Relaxed structures from a DFT study of Sr on Ge's site in GeTe (R3m)

They can include metastable forms and reference structures, such as a clean host or a free molecule. Learned potentials proposed many of the starting structures, and made any amorphous part.

A periodic cell (Ge24SrTe25), relaxed in r2SCAN+rVV10:
50
Lattice="0 0 -10.8076 10.4285 6.0209 -3.6025 0 -12.0418 -3.6025" pbc="T T T"
Ge 8.281 -4.862 -14.457
Ge 10.38 -1.173 -14.455
Ge 2.057 -8.415 -14.384
Te 4.161 -2.381 -12.974
Te 8.345 -2.389 -12.954
Te 2.129 -5.991 -12.929
Te 6.233 -6.019 -12.925
Te 6.27 1.207 -12.943
Te 0.05 -9.484 -12.815
Te 8.246 4.757 -12.78
Ge 10.426 -3.611 -10.961
Ge 4.173 -7.261 -10.868
Ge 6.161 -3.577 -10.921
Ge 8.327 -0.029 -10.874
Ge 6.231 3.595 -10.861
Ge 10.363 3.58 -10.855
Ge 2.091 -3.614 -10.81
Ge 4.173 -0.037 -10.781
Te 8.296 -4.76 -9.502
Te 2.116 -8.402 -9.326
Te 0.036 -4.764 -9.297
Te 4.201 -4.818 -9.331
Te 6.309 -1.184 -9.326
Te 4.162 2.4 -9.275
Te 8.337 2.387 -9.325
Te 2.246 -1.246 -9.216
Ge 8.328 4.806 -7.373
Ge 2.071 -6.046 -7.261
Ge 4.178 -2.47 -7.257
Ge 10.411 1.098 -7.32
Ge 6.234 1.218 -7.269
Ge 6.216 -6.053 -7.189
Ge 8.347 -2.413 -7.203
Ge 2.112 1.214 -7.246
Te 0.024 -7.25 -5.767
Te 2.11 -3.627 -5.752
Te 4.185 -7.222 -5.736
Te 6.32 -3.616 -5.692
Te 0.012 0.004 -5.745
Te 4.217 0.008 -5.724
Te 8.357 0.022 -5.728
Te 6.306 3.637 -5.739
Sr 10.419 6.009 -3.941
Ge 2.086 -1.211 -3.76
Ge 4.229 2.438 -3.782
Ge 4.138 -4.823 -3.672
Ge 6.226 -1.214 -3.658
Ge 8.299 2.384 -3.587
Te 0.027 -2.482 -2.3
Te 2.151 1.238 -2.269

A periodic cell (Ge49SrTe50), relaxed in r2SCAN+rVV10:
100
Lattice="10.4285 -6.0209 -7.205 0 12.0418 -7.205 10.4285 6.0209 7.205" pbc="T T T"
Ge 10.431 3.546 -10.826
Ge 8.318 7.128 -10.824
Ge 12.544 7.126 -10.825
Te 10.426 6.057 -9.352
Te 4.164 9.687 -9.359
Te 16.685 9.687 -9.36
Te 10.425 -1.149 -9.349
Te 8.329 2.457 -9.341
Te 12.521 2.457 -9.342
Te 6.235 6.056 -9.33
Te 14.617 6.056 -9.332
Te 8.33 9.677 -9.341
Te 12.521 9.677 -9.342
Ge 8.356 -2.393 -7.177
Ge 12.508 -2.393 -7.178
Ge 10.431 1.156 -7.222
Ge 8.37 4.766 -7.243
Ge 12.491 4.767 -7.244
Ge 10.431 8.332 -7.235
Ge 2.122 8.385 -7.183
Ge 6.276 8.363 -7.222
Ge 14.587 8.365 -7.224
Ge 18.741 8.384 -7.184
Ge 4.189 11.953 -7.158
Ge 8.351 11.952 -7.239
Ge 12.513 11.954 -7.241
Ge 16.672 11.955 -7.157
Te 6.258 3.676 -5.759
Te 10.426 3.671 -5.754
Te 14.592 3.678 -5.76
Te 8.344 7.26 -5.753
Te 12.508 7.261 -5.753
Te 16.668 7.261 -5.751
Te 10.428 10.83 -5.775
Te 10.425 -3.393 -5.656
Te 8.331 0.091 -5.738
Te 12.52 0.088 -5.738
Te 4.183 7.26 -5.749
Te 6.282 10.872 -5.731
Te 14.57 10.872 -5.732
Te 2.187 10.833 -5.608
Te 18.663 10.835 -5.607
Ge 4.291 2.408 -3.725
Ge 16.57 2.41 -3.727
Ge 10.432 13.077 -3.702
Ge 6.265 -1.271 -3.614
Ge 14.596 -1.272 -3.615
Ge 10.431 -1.216 -3.581
Ge 8.355 2.376 -3.581
Ge 12.508 2.376 -3.583
Ge 2.083 5.969 -3.613
Ge 6.269 5.997 -3.584
Ge 10.432 5.978 -3.596
Ge 14.597 5.998 -3.584
Ge 18.779 5.971 -3.613
Ge 4.175 9.579 -3.63
Ge 8.339 9.567 -3.586
Ge 12.526 9.569 -3.587
Ge 16.684 9.578 -3.627
Ge 6.266 13.188 -3.621
Ge 14.597 13.189 -3.621
Te 2.161 1.296 -2.283
Te 18.689 1.295 -2.279
Te 10.425 15.603 -2.331
Te 4.181 4.883 -2.15
Te 16.671 4.882 -2.15
Te 8.341 12.085 -2.152
Te 12.512 12.083 -2.152
Te 6.265 1.276 -2.139
Te 10.426 1.308 -2.099
Te 14.587 1.275 -2.141
Te 8.343 4.884 -2.12
Te 12.512 4.884 -2.122
Te 6.269 8.471 -2.093
Te 10.428 8.479 -2.119
Te 14.584 8.472 -2.093
Ge 6.239 3.546 -0.028
Ge 14.623 3.546 -0.025
Ge 10.432 3.552 -0.006
Ge 4.173 7.198 -0.035
Ge 8.331 7.186 -0.013
Ge 12.53 7.184 -0.01
Ge 16.689 7.197 -0.035
Ge 6.252 10.77 -0.027
Ge 10.433 10.791 -0.018
Ge 14.611 10.771 -0.025
Te 8.318 2.446 1.437
Te 12.532 2.445 1.438
Te 4.162 2.471 1.478
Te 16.691 2.47 1.479
Te 6.236 6.091 1.459
Te 10.425 6.087 1.461
Te 14.614 6.09 1.461
Te 8.347 9.699 1.462
Te 12.503 9.698 1.463
Te 10.425 13.308 1.463
Ge 8.308 4.745 3.49
Ge 12.554 4.745 3.491
Ge 10.43 8.383 3.51
Sr 10.425 6.049 6.872

A periodic cell (Ge49SrTe50), relaxed in r2SCAN+rVV10:
100
Lattice="10.4285 -6.0209 -7.205 0 12.0418 -7.205 10.4285 6.0209 7.205" pbc="T T T"
Ge 10.428 3.596 -10.82
Ge 8.34 7.225 -10.818
Ge 12.518 7.225 -10.819
Te 10.428 -1.21 -9.358
Te 10.429 6.016 -9.363
Te 4.171 9.635 -9.36
Te 16.687 9.635 -9.359
Te 8.338 2.405 -9.347
Te 12.518 2.404 -9.347
Te 6.252 6.018 -9.348
Te 14.606 6.017 -9.347
Te 8.342 9.642 -9.347
Te 12.515 9.644 -9.347
Ge 8.36 -2.367 -7.169
Ge 12.496 -2.366 -7.169
Ge 10.428 1.223 -7.215
Ge 8.365 4.83 -7.236
Ge 12.494 4.829 -7.235
Ge 2.128 8.431 -7.168
Ge 6.268 8.419 -7.217
Ge 10.428 8.389 -7.239
Ge 14.587 8.419 -7.217
Ge 18.728 8.43 -7.167
Ge 4.197 12.008 -7.168
Ge 16.66 12.009 -7.169
Te 6.279 3.629 -5.769
Te 10.429 3.626 -5.758
Te 14.579 3.629 -5.769
Te 8.35 7.216 -5.759
Te 12.506 7.217 -5.759
Te 10.429 10.804 -5.771
Te 8.335 0.035 -5.738
Te 12.521 0.037 -5.739
Te 4.196 7.205 -5.738
Te 16.659 7.205 -5.739
Te 6.288 10.823 -5.738
Te 14.57 10.823 -5.739
Te 10.429 -3.475 -5.64
Te 2.207 10.77 -5.637
Te 18.65 10.771 -5.637
Ge 4.286 2.476 -3.701
Ge 16.57 2.475 -3.7
Ge 10.428 13.108 -3.704
Ge 6.261 -1.206 -3.61
Ge 10.427 -1.185 -3.617
Ge 14.596 -1.206 -3.611
Ge 8.361 2.423 -3.588
Ge 12.496 2.423 -3.588
Ge 2.083 6.022 -3.608
Ge 6.271 6.037 -3.588
Ge 10.428 6.032 -3.593
Ge 14.585 6.037 -3.588
Ge 18.773 6.021 -3.608
Ge 4.186 9.624 -3.614
Ge 8.337 9.616 -3.588
Ge 12.52 9.616 -3.587
Ge 16.671 9.625 -3.615
Ge 6.248 13.248 -3.609
Ge 14.608 13.248 -3.61
Te 2.174 1.249 -2.294
Te 18.684 1.25 -2.295
Te 10.428 15.549 -2.297
Te 6.274 1.217 -2.153
Te 14.582 1.215 -2.152
Te 4.188 4.829 -2.154
Te 16.67 4.828 -2.153
Te 8.341 12.021 -2.155
Te 12.516 12.023 -2.156
Te 10.429 1.241 -2.107
Te 8.35 4.828 -2.126
Te 12.508 4.828 -2.126
Te 6.286 8.415 -2.105
Te 10.428 8.429 -2.125
Te 14.573 8.416 -2.104
Ge 8.355 -0.015 -0.022
Ge 12.502 -0.015 -0.021
Ge 6.246 3.606 -0.012
Ge 10.428 3.601 -0.014
Ge 14.61 3.604 -0.013
Ge 4.173 7.241 -0.02
Ge 8.339 7.233 -0.009
Ge 12.518 7.234 -0.01
Ge 16.684 7.24 -0.02
Ge 6.244 10.834 -0.021
Ge 14.612 10.835 -0.021
Ge 10.428 10.858 -0.016
Te 8.339 2.4 1.447
Te 12.518 2.4 1.446
Te 6.252 6.021 1.449
Te 14.605 6.019 1.448
Te 8.342 9.651 1.449
Te 12.514 9.65 1.448
Te 4.168 2.406 1.467
Te 16.689 2.406 1.468
Te 10.429 6.016 1.451
Te 10.429 13.251 1.467
Ge 8.318 4.795 3.513
Ge 12.539 4.795 3.514
Ge 10.429 8.452 3.513
Sr 10.43 6.021 6.865

A periodic cell (Ge24SrTe25), relaxed in HSE06:
50
Lattice="0 0 -10.8076 10.4285 6.0209 -3.6025 0 -12.0418 -3.6025" pbc="T T T"
Ge 8.29 -4.862 -14.454
Ge 2.055 -8.415 -14.377
Ge 10.386 -1.178 -14.449
Ge 8.299 2.389 -14.388
Te 4.155 -2.377 -12.985
Te 8.347 -2.395 -12.962
Te 6.271 1.208 -12.95
Te 2.125 -5.997 -12.932
Te 6.24 -6.018 -12.937
Te 0.046 -9.474 -12.817
Te 8.239 4.753 -12.782
Ge 10.424 -3.625 -10.954
Ge 4.176 -7.262 -10.861
Ge 6.143 -3.566 -10.926
Ge 8.327 -0.033 -10.869
Ge 6.23 3.593 -10.853
Ge 10.363 3.584 -10.852
Ge 2.096 -3.613 -10.797
Ge 4.177 -0.038 -10.774
Te 8.267 -4.747 -9.525
Te 2.119 -8.406 -9.33
Te 0.031 -4.766 -9.3
Te 4.202 -4.821 -9.337
Te 6.305 -1.188 -9.328
Te 4.159 2.4 -9.279
Te 8.34 2.386 -9.332
Te 2.249 -1.246 -9.214
Ge 8.338 4.811 -7.365
Ge 2.066 -6.04 -7.252
Ge 10.416 1.075 -7.324
Ge 6.232 1.222 -7.256
Ge 6.223 -6.053 -7.179
Ge 4.178 -2.468 -7.247
Ge 8.353 -2.409 -7.195
Ge 2.106 1.216 -7.242
Te 0.021 -7.26 -5.783
Te 2.101 -3.617 -5.76
Te 0.012 0.002 -5.751
Te 6.311 3.643 -5.755
Te 4.182 -7.222 -5.746
Te 6.323 -3.615 -5.695
Te 4.209 0.011 -5.732
Te 8.362 0.017 -5.736
Sr 10.418 6.015 -3.886
Ge 2.077 -1.208 -3.75
Ge 4.247 2.446 -3.78
Ge 4.135 -4.818 -3.664
Ge 6.232 -1.215 -3.651
Te 0.026 -2.513 -2.322
Te 2.171 1.249 -2.288

A periodic cell (Ge24SrTe25), relaxed in DD-RSH-CAM:
50
Lattice="0 0 -10.8076 10.4285 6.0209 -3.6025 0 -12.0418 -3.6025" pbc="T T T"
Ge 8.283 -4.859 -14.463
Ge 10.385 -1.173 -14.466
Te 4.153 -2.378 -12.969
Te 2.129 -5.997 -12.919
Te 6.235 -6.021 -12.919
Te 8.348 -2.392 -12.948
Te 6.272 1.209 -12.937
Te 0.047 -9.485 -12.804
Te 8.247 4.757 -12.767
Ge 10.426 -3.625 -10.966
Ge 4.177 -7.262 -10.877
Ge 6.152 -3.57 -10.936
Ge 8.327 -0.031 -10.883
Ge 6.23 3.594 -10.868
Ge 10.364 3.577 -10.861
Ge 2.087 -3.611 -10.818
Ge 4.172 -0.035 -10.793
Te 8.277 -4.752 -9.504
Te 2.118 -8.402 -9.318
Te 0.034 -4.767 -9.285
Te 4.196 -4.817 -9.327
Te 6.303 -1.184 -9.317
Te 4.162 2.4 -9.268
Te 8.335 2.385 -9.317
Te 2.242 -1.243 -9.202
Ge 8.34 4.811 -7.379
Ge 2.066 -6.042 -7.266
Ge 4.18 -2.467 -7.262
Ge 10.416 1.086 -7.334
Ge 2.115 1.218 -7.253
Ge 6.231 1.222 -7.274
Ge 6.219 -6.048 -7.199
Ge 8.348 -2.415 -7.216
Te 0.02 -7.261 -5.764
Te 4.185 -7.22 -5.732
Te 2.106 -3.62 -5.744
Te 6.321 -3.614 -5.682
Te 0.013 0.004 -5.74
Te 4.214 0.008 -5.716
Te 8.358 0.016 -5.725
Te 6.312 3.641 -5.735
Sr 10.42 6.012 -3.904
Ge 2.078 -1.206 -3.763
Ge 4.236 2.442 -3.794
Ge 4.139 -4.82 -3.678
Ge 6.231 -1.215 -3.664
Ge 2.058 -8.418 -3.587
Ge 8.303 2.384 -3.598
Te 0.026 -2.503 -2.301
Te 2.162 1.245 -2.266
